Relaxed structures: In5Al2N3As4

In In5Al2N3As4, one In atom in 15 (site 5 of 5) was replaced by Mg, Zn or Sn. All runs used one cell of 42 atoms, in which the atoms and the lattice relaxed.

In5Al2N3As4 (R3m), relaxed in HSE06:
{"group": "R3m", "cell": {"a": 3.872, "c": 67.416}, "sites": [["Al", "3a", 0, 0, 0.255], ["Al", "3a", 0, 0, 0.8159], ["As", "3a", 0, 0, 0.1362], ["As", "3a", 0, 0, 0.291], ["As", "3a", 0, 0, 0.5751], ["As", "3a", 0, 0, 0.8522], ["In", "3a", 0, 0, 0.0969], ["In", "3a", 0, 0, 0.3897], ["In", "3a", 0, 0, 0.5364], ["In", "3a", 0, 0, 0.6827], ["In", "3a", 0, 0, 0.9755], ["N", "3a", 0, 0, 0.0073], ["N", "3a", 0, 0, 0.4217], ["N", "3a", 0, 0, 0.7146]]}

Mg substituting for In (site 5 of 5) in In5Al2N3As4 (R3m), 1 in 15, relaxed in r2SCAN:
42
Lattice="-0.0001 6.6635 0.0004 5.7707 -3.3318 0.0004 -1.9259 -1.1119 -22.556" pbc="T T T"
Mg 3.845 2.22 -21.131
In 1.922 -1.112 -20.837
In -0.002 2.22 -20.837
As -0.14 -0.081 -19.69
As 3.845 0.157 -19.69
As 2.059 3.251 -19.69
Al -0.002 -0.001 -17.282
Al 3.845 -0.005 -17.282
Al 1.918 3.332 -17.282
As 3.844 -2.224 -16.365
As 1.921 1.109 -16.369
As -0.004 4.441 -16.365
In 3.846 -2.22 -13.769
In 1.922 1.11 -13.773
In 0.001 4.441 -13.769
As 1.923 -1.11 -12.537
As 0.001 2.22 -12.537
As 3.846 2.221 -12.537
Al 1.923 -1.112 -10.083
Al -0.001 2.221 -10.083
Al 3.845 2.22 -10.083
As -0.002 -0.001 -9.207
As 3.846 -0.001 -9.202
As 1.922 3.331 -9.202
In -0.001 0 -6.544
In 3.847 0 -6.537
In 1.923 3.331 -6.537
N 3.849 -2.223 -5.972
N 1.921 1.109 -5.972
N -0.001 4.445 -5.972
In 3.851 -2.224 -3.796
In 1.919 1.108 -3.797
In 0 4.447 -3.796
N 1.935 -1.117 -3.237
N 0 2.234 -3.237
N 3.836 2.215 -3.236
In 1.917 -1.106 -1.069
In 0 2.213 -1.069
In 3.854 2.225 -1.069
N 0 0 -0.568
N 3.847 0 -0.451
N 1.924 3.332 -0.451

Mg substituting for In (site 5 of 5) in In5Al2N3As4 (R3m), 1 in 15, relaxed in PBEsol:
42
Lattice="0.0001 6.6302 0.0004 5.742 -3.315 0.0004 -1.9162 -1.1063 -22.5949" pbc="T T T"
Mg 3.826 2.209 -21.224
In 1.911 -1.106 -20.878
In -0.002 2.209 -20.878
As -0.164 -0.095 -19.727
As 3.825 0.184 -19.727
As 2.072 3.221 -19.727
Al 0.001 0.001 -17.32
Al 3.827 -0.006 -17.319
Al 1.908 3.317 -17.319
As 3.826 -2.214 -16.385
As 1.914 1.105 -16.389
As -0.004 4.42 -16.385
In 3.828 -2.208 -13.8
In 1.912 1.104 -13.803
In 0.002 4.419 -13.8
As 1.914 -1.104 -12.552
As 0.001 2.21 -12.552
As 3.827 2.21 -12.553
Al 1.915 -1.106 -10.096
Al 0 2.211 -10.096
Al 3.826 2.209 -10.097
As -0.001 -0.001 -9.202
As 3.827 0 -9.195
As 1.914 3.315 -9.195
In -0.001 0 -6.543
In 3.827 0 -6.533
In 1.914 3.315 -6.533
N 3.83 -2.212 -5.975
N 1.91 1.103 -5.975
N 0 4.423 -5.975
In 3.834 -2.214 -3.801
In 1.907 1.101 -3.801
In 0 4.428 -3.801
N 1.928 -1.114 -3.244
N -0.001 2.226 -3.244
N 3.813 2.202 -3.244
In 1.914 -1.105 -1.08
In 0 2.21 -1.08
In 3.828 2.21 -1.08
N 0 0 -0.615
N 3.828 0 -0.451
N 1.914 3.315 -0.451

Mg substituting for In (site 5 of 5) in In5Al2N3As4 (R3m), 1 in 15, relaxed in HSE06:
42
Lattice="0 6.6478 -0.0002 5.7572 -3.3239 -0.0002 -1.9176 -1.1072 -22.5688" pbc="T T T"
Mg 3.839 2.216 -21.162
In 1.92 -1.107 -20.851
In 0.001 2.217 -20.851
As -0.142 -0.082 -19.705
As 3.84 0.166 -19.706
As 2.064 3.242 -19.706
Al 0.002 0.001 -17.295
Al 3.842 -0.002 -17.296
Al 1.919 3.328 -17.296
As 3.84 -2.216 -16.368
As 1.922 1.109 -16.377
As 0.001 4.433 -16.368
In 3.839 -2.213 -13.775
In 1.916 1.106 -13.782
In 0.003 4.431 -13.775
As 1.92 -1.106 -12.542
As 0.002 2.216 -12.542
As 3.836 2.215 -12.549
Al 1.921 -1.107 -10.091
Al 0.001 2.217 -10.091
Al 3.838 2.216 -10.097
As 0 0 -9.203
As 3.839 0.002 -9.2
As 1.921 3.324 -9.2
In 0 0 -6.548
In 3.838 0 -6.543
In 1.92 3.324 -6.543
N 3.841 -2.217 -5.97
N 1.917 1.107 -5.97
N 0 4.435 -5.97
In 3.842 -2.218 -3.802
In 1.915 1.106 -3.802
In 0 4.437 -3.802
N 1.931 -1.115 -3.234
N 0 2.229 -3.234
N 3.826 2.209 -3.235
In 1.914 -1.105 -1.074
In 0 2.21 -1.074
In 3.843 2.219 -1.074
N 0 0 -0.579
N 3.838 0 -0.449
N 1.919 3.324 -0.449

Zn substituting for In (site 5 of 5) in In5Al2N3As4 (R3m), 1 in 15, relaxed in r2SCAN:
42
Lattice="-0.0001 6.6628 0.0001 5.7701 -3.3315 0.0001 -1.9236 -1.1106 -22.4493" pbc="T T T"
Zn 3.846 2.22 -20.972
In 1.923 -1.111 -20.739
In 0 2.221 -20.739
As -0.169 -0.097 -19.656
As 3.846 0.194 -19.656
As 2.091 3.234 -19.656
Al -0.011 -0.006 -17.239
Al 3.845 0.012 -17.239
Al 1.933 3.323 -17.239
As 3.846 -2.212 -16.325
As 1.914 1.105 -16.321
As 0.007 4.437 -16.325
In 3.847 -2.214 -13.728
In 1.917 1.107 -13.723
In 0.006 4.439 -13.728
As 1.924 -1.112 -12.488
As -0.001 2.222 -12.488
As 3.848 2.221 -12.505
Al 1.924 -1.111 -10.036
Al 0 2.221 -10.036
Al 3.847 2.221 -10.048
As -0.002 -0.001 -9.161
As 3.847 0.003 -9.161
As 1.926 3.33 -9.161
In 0 0 -6.498
In 3.847 0.001 -6.498
In 1.924 3.331 -6.498
N 3.847 -2.221 -5.929
N 1.923 1.11 -5.929
N 0 4.442 -5.929
In 3.847 -2.221 -3.755
In 1.923 1.11 -3.755
In 0 4.442 -3.755
N 1.925 -1.111 -3.193
N 0 2.223 -3.193
N 3.845 2.22 -3.193
In 1.913 -1.104 -1.023
In 0 2.209 -1.023
In 3.857 2.227 -1.023
N 0 0 -0.463
N 3.847 0 -0.449
N 1.923 3.331 -0.449

Zn substituting for In (site 5 of 5) in In5Al2N3As4 (R3m), 1 in 15, relaxed in PBEsol:
42
Lattice="0 6.6293 0 5.7411 -3.3146 0 -1.9138 -1.1049 -22.4773" pbc="T T T"
Zn 3.826 2.209 -21.051
In 1.913 -1.105 -20.768
In -0.001 2.209 -20.768
As -0.193 -0.112 -19.689
As 3.827 0.222 -19.689
As 2.105 3.203 -19.689
Al -0.011 -0.006 -17.274
Al 3.828 0.014 -17.274
Al 1.926 3.308 -17.274
As 3.828 -2.199 -16.339
As 1.905 1.1 -16.339
As 0.01 4.415 -16.339
In 3.828 -2.201 -13.753
In 1.907 1.101 -13.753
In 0.008 4.416 -13.753
As 1.914 -1.105 -12.497
As 0 2.21 -12.497
As 3.828 2.21 -12.517
Al 3.828 2.21 -10.058
Al 1.914 -1.105 -10.043
Al 0 2.21 -10.043
As -0.002 -0.001 -9.15
As 3.828 0.004 -9.149
As 1.917 3.313 -9.149
In -0.001 0 -6.492
In 3.827 0.001 -6.49
In 1.914 3.314 -6.49
N 3.828 -2.21 -5.928
N 1.913 1.104 -5.928
N 0 4.42 -5.928
In 3.828 -2.21 -3.756
In 1.912 1.104 -3.756
In 0 4.421 -3.756
N 1.917 -1.107 -3.196
N 0 2.213 -3.196
N 3.824 2.208 -3.196
In 1.91 -1.103 -1.03
In 0 2.206 -1.03
In 3.83 2.211 -1.031
N 0 0 -0.493
N 3.827 0 -0.448
N 1.913 3.314 -0.448

Zn substituting for In (site 5 of 5) in In5Al2N3As4 (R3m), 1 in 15, relaxed in HSE06:
42
Lattice="-0.0001 6.6474 0.0001 5.7568 -3.3238 0.0001 -1.9196 -1.1083 -22.475" pbc="T T T"
Zn 3.837 2.215 -21.023
In 1.919 -1.108 -20.764
In 0 2.215 -20.764
As -0.171 -0.099 -19.675
As 3.838 0.197 -19.675
As 2.089 3.225 -19.675
Al -0.011 -0.006 -17.258
Al 3.836 0.012 -17.258
Al 1.928 3.317 -17.258
As 3.837 -2.207 -16.334
As 1.91 1.103 -16.331
As 0.007 4.426 -16.334
In 3.838 -2.209 -13.739
In 1.913 1.104 -13.736
In 0.006 4.428 -13.739
As 1.919 -1.109 -12.501
As -0.001 2.216 -12.501
As 3.838 2.216 -12.516
Al 1.918 -1.109 -10.051
Al -0.001 2.216 -10.051
Al 3.837 2.215 -10.063
As -0.003 -0.002 -9.164
As 3.837 0.002 -9.162
As 1.92 3.322 -9.162
In -0.001 0 -6.508
In 3.838 0 -6.506
In 1.919 3.323 -6.506
N 3.838 -2.216 -5.931
N 1.918 1.107 -5.931
N 0 4.432 -5.931
In 3.839 -2.216 -3.764
In 1.918 1.107 -3.764
In 0 4.432 -3.764
N 1.922 -1.11 -3.195
N 0 2.22 -3.195
N 3.834 2.214 -3.195
In 1.912 -1.104 -1.032
In 0 2.207 -1.032
In 3.845 2.22 -1.033
N 0 0 -0.491
N 3.838 0 -0.445
N 1.919 3.324 -0.445

Sn substituting for In (site 5 of 5) in In5Al2N3As4 (R3m), 1 in 15, relaxed in r2SCAN:
42
Lattice="0 6.7472 -0.0001 5.8433 -3.3736 -0.0001 -1.9474 -1.1243 -22.431" pbc="T T T"
In 1.948 -1.124 -20.823
In 0.001 2.249 -20.823
Sn 3.896 2.249 -20.724
As 0.016 0.009 -19.579
As 3.896 -0.018 -19.579
As 1.932 3.383 -19.579
Al -0.009 -0.005 -17.121
Al 3.896 0.011 -17.121
Al 1.958 3.369 -17.121
As 3.896 -2.242 -16.27
As 1.942 1.121 -16.27
As 0.007 4.495 -16.27
In 3.895 -2.246 -13.632
In 1.945 1.123 -13.633
In 0.003 4.497 -13.632
As 1.948 -1.124 -12.488
As 0 2.249 -12.488
As 3.896 2.249 -12.496
Al 1.948 -1.124 -10.036
Al 0 2.249 -10.036
Al 3.896 2.249 -10.042
As -0.001 0 -9.188
As 3.896 0.001 -9.19
As 1.949 3.373 -9.19
In 0 0 -6.525
In 3.896 0 -6.527
In 1.948 3.373 -6.527
N 3.894 -2.248 -5.965
N 1.949 1.125 -5.965
N 0 4.496 -5.965
In 3.895 -2.249 -3.804
In 1.948 1.125 -3.804
In 0 4.498 -3.804
N 1.938 -1.119 -3.231
N 0 2.238 -3.231
N 3.905 2.255 -3.231
In 1.966 -1.135 -1.089
In 3.877 2.239 -1.089
In 0 2.27 -1.089
N 3.896 0 -0.513
N 1.948 3.374 -0.513
N 0 0 -0.38

Sn substituting for In (site 5 of 5) in In5Al2N3As4 (R3m), 1 in 15, relaxed in PBEsol:
42
Lattice="0.0001 6.7174 -0.0001 5.8175 -3.3586 -0.0001 -1.9383 -1.1191 -22.4391" pbc="T T T"
In 1.94 -1.119 -20.853
In 0.001 2.24 -20.853
Sn 3.879 2.24 -20.744
As 0.025 0.014 -19.595
As 3.879 -0.027 -19.595
As 1.917 3.373 -19.595
Al -0.009 -0.005 -17.142
Al 3.88 0.012 -17.142
Al 1.951 3.354 -17.142
As 3.879 -2.23 -16.271
As 1.933 1.116 -16.272
As 0.008 4.475 -16.271
In 3.878 -2.236 -13.649
In 1.936 1.118 -13.649
In 0.003 4.476 -13.649
As 1.939 -1.119 -12.485
As 0 2.239 -12.485
As 3.878 2.239 -12.494
Al 1.939 -1.119 -10.032
Al 0 2.239 -10.032
Al 3.879 2.239 -10.037
As -0.001 -0.001 -9.168
As 3.879 0.001 -9.17
As 1.94 3.358 -9.17
In 0 0 -6.508
In 3.879 0.001 -6.511
In 1.94 3.359 -6.511
N 3.877 -2.238 -5.96
N 1.941 1.121 -5.96
N 0.001 4.476 -5.96
In 3.877 -2.238 -3.8
In 1.94 1.12 -3.8
In 0 4.477 -3.8
N 1.93 -1.114 -3.234
N 0 2.228 -3.234
N 3.888 2.245 -3.235
In 1.954 -1.128 -1.093
In 3.864 2.231 -1.093
In 0 2.256 -1.093
N 3.878 0 -0.528
N 1.939 3.359 -0.528
N 0 0 -0.395

Sn substituting for In (site 5 of 5) in In5Al2N3As4 (R3m), 1 in 15, relaxed in HSE06:
42
Lattice="0.0001 6.7336 -0.0001 5.8315 -3.3667 -0.0001 -1.9435 -1.1221 -22.445" pbc="T T T"
In 1.944 -1.122 -20.842
In 0.001 2.245 -20.842
Sn 3.888 2.245 -20.746
As 0.015 0.008 -19.599
As 3.888 -0.016 -19.599
As 1.93 3.375 -19.599
Al -0.01 -0.006 -17.139
Al 3.888 0.012 -17.139
Al 1.954 3.361 -17.139
As 3.888 -2.237 -16.278
As 1.938 1.119 -16.278
As 0.007 4.485 -16.278
In 3.888 -2.241 -13.642
In 1.941 1.121 -13.642
In 0.003 4.488 -13.642
As 1.944 -1.122 -12.497
As 0 2.244 -12.497
As 3.888 2.245 -12.505
Al 1.944 -1.122 -10.044
Al 0 2.244 -10.044
Al 3.888 2.245 -10.05
As -0.001 0 -9.185
As 3.888 0.001 -9.186
As 1.945 3.366 -9.186
In 0 0 -6.526
In 3.888 0 -6.527
In 1.944 3.367 -6.527
N 3.886 -2.244 -5.962
N 1.945 1.123 -5.962
N 0 4.488 -5.962
In 3.888 -2.245 -3.807
In 1.943 1.122 -3.807
In 0 4.489 -3.807
N 1.934 -1.117 -3.228
N 0 2.234 -3.228
N 3.897 2.25 -3.228
In 1.964 -1.134 -1.094
In 3.868 2.233 -1.094
In 0 2.267 -1.094
N 3.888 0 -0.51
N 1.944 3.367 -0.51
N 0 0 -0.379
